Relaxed structures: Sr2VReO6

The amount of N in Sr2VReO6 was varied, by putting it in place of one O atom in cells of 40 and 10 atoms. In each cell the atoms and the lattice relaxed.

N substituting for O in Sr2VReO6 (Fm-3m), 16.7% N, relaxed in PBEsol:
10
Lattice="0 3.8679 3.8679 3.8834 0 3.8679 3.8834 3.8679 0" pbc="T T T"
Sr 1.943 1.934 1.934
O 3.88 3.868 1.949
O 3.88 1.949 3.868
Re 0.084 3.868 3.868
N 1.952 3.868 3.868
V 3.791 3.868 3.868
O 5.833 3.868 3.868
O 3.88 5.787 3.868
O 3.88 3.868 5.787
Sr 5.826 5.802 5.802
